Ga4AlNAs4 (R3m)

This crystal was built from Ga4AlPAs4 (R3m; itself made from GaAs by substitution) by replacing P by N.

The geometry is from PBEsol (VASP, 520 eV cutoff) under symmetry constraints. Values from the machine-learned potential SevenNet-0 follow a separate relaxation.

Computing times, on virtual CPUs of a shared server
Method | k-points | One run
PBEsol (VASP) | 8×8×8 | 3.7 min on 2 CPUs
r2SCAN (VASP) | 8×8×8 | 6.5 min on 6 CPUs
SevenNet-0 | n/a | under 1 s on 1 CPU
One run is the wall time to compute the 10-atom cell from scratch, at fixed geometry with those k-points, plus any analysis of its bands, orbitals and charges, which differs between methods.

A machine-learned potential finds that this structure, once disturbed, distorts and gains at least 53 meV per atom.

The crystal is trigonal (R3m). Its primitive cell in JSON:
{"lattice_angstrom": [[-3.867, 0.0, 0.0], [1.9335, 3.3489, 0.0], [-1.9335, -1.1163, -15.7864]], "species": ["Al", "N", "Ga", "Ga", "Ga", "Ga", "As", "As", "As", "As"], "fractional": [[0.4, 0.6, 0.8001], [0.2492, 0.7508, 0.2523], [0.9962, 0.0038, 0.0114], [0.8041, 0.1959, 0.5876], [0.2083, 0.7917, 0.3752], [0.5928, 0.4072, 0.2217], [0.0478, 0.9522, 0.8567], [0.4518, 0.5482, 0.6447], [0.8554, 0.1446, 0.4339], [0.6445, 0.3555, 0.0665]]}

Al has 4 As at 2.40 to 2.45 Å.

At 0 K, SevenNet-0 finds it unstable against strain.

Property | PBEsol | SevenNet-0
Formation energy (eV/atom) | −0.195 | −0.230
Volume per atom (Å³) | 20.44 | 21.38

It has no band gap in PBEsol.